Crystal record: Cs2TlFeF6 (Fm-3m)

The starting structure is Materials Project mp-504603.

Method
VASP relaxed the atoms and the lattice in PBE+U, with PBE PAW potentials (F, Fe_pv, Cs_sv, Tl_d), a 520 eV cutoff, Gaussian smearing of 0.05 eV, U = 5.3 eV on Fe d and 4×4×4 k-points along the computed cell's own vectors. r2SCAN was run once at that geometry, with no U, from the same starting spins. The spins are collinear and spin–orbit coupling is left out, so no moment has an orbital part. An atom's moment is the part within a sphere round it, so the atoms' moments needn't add up to the cell's. In a test, such moments on V to Ni lay typically 0.2 to 0.4 μB from measured ordered moments. In a test, a search of spin orders like the one below ended with antiparallel spins for three in four known antiferromagnets, and with parallel ones for seven in eight ferromagnets.

Computing times, on virtual CPUs of a shared Intel Xeon server
Method | k-points | Work | Runs | Total CPU time
PBE+U (VASP) | 4×4×4 | 1 cell of 20 atoms, relaxed | 8 | 3.8 h
r2SCAN (VASP) | 4×4×4 | 1 cell of 20 atoms, fixed geometry | 1 | 1.9 h
A total includes any relaxation, mostly from another method's geometry, and further runs for band edges, spin states, other properties or references, whose cells and meshes can differ.

The PBE+U formation energy is against the pure elements, each relaxed by the same method but with no U on Fe. It includes the fitted corrections of Wang et al. (2021) that the Materials Project uses: −0.462 eV for each F and −2.256 eV for each Fe. In a test on known compounds, such values lay typically 0.05 eV per atom from measured enthalpies, and over 0.18 in one case of ten. It doesn't show whether the crystal is stable against other compounds.

Structure
The crystal is cubic (Fm-3m). Its 20-atom cell in POSCAR format:
Cs2TlFeF6
1.0
-4.6884 0 -4.6884
0 -4.6884 -4.6884
-4.6884 -4.6884 9.3768
F Fe Cs Tl
12 2 4 2
Direct
0.1052 0.6845 0.8948
0.8155 0.3948 0.6052
0.6845 0.1052 0.8948
0.1052 0.1052 0.8948
0.3948 0.3948 0.6052
0.3948 0.8155 0.6052
0.6052 0.1845 0.3948
0.3155 0.8948 0.1052
0.1845 0.6052 0.3948
0.6052 0.6052 0.3948
0.8948 0.8948 0.1052
0.8948 0.3155 0.1052
0 0 0
0.5 0.5 0.5
0.625 0.625 0.875
0.875 0.875 0.625
0.125 0.125 0.375
0.375 0.375 0.125
0.25 0.25 0.75
0.75 0.75 0.25

Spin moments in μB, in the same order of atoms:
PBE+U: 0.08 −0.08 0.08 0.08 −0.08 −0.08 −0.08 0.08 −0.08 −0.08 0.08 0.08 4.41 −4.41 0.00 0.00 0.00 0.00 0.00 0.00
r2SCAN: 0.10 −0.10 0.10 0.10 −0.10 −0.10 −0.10 0.10 −0.10 −0.10 0.10 0.10 4.27 −4.27 0.00 0.00 0.00 0.00 0.00 0.00

Results
Net spin moment of the 20-atom cell: PBE+U gives 0.00 μB, r2SCAN gives 0.00 μB
Formation energy: PBE+U gives −2.752 eV/atom
Volume: PBE+U gives 20.61 Å³ per atom

In PBE+U the state given has antiparallel spins that cancel, and a gap at the computed k-points. Its spins started with sizes of 5 μB on Fe. The cell was doubled to hold this order. The crystal was first relaxed from a start with parallel spins, and two other patterns of signs were then tried at that geometry. The lower lay 3 meV per atom of Fe below the first state, so it was relaxed in its turn and is the one given. The first had parallel spins, with a net moment of 10.00 μB for this cell. So small a difference leaves the true order open. The relaxation kept the symmetry of the atoms and their starting spins. Any distortions of under 0.02 Å were then averaged out.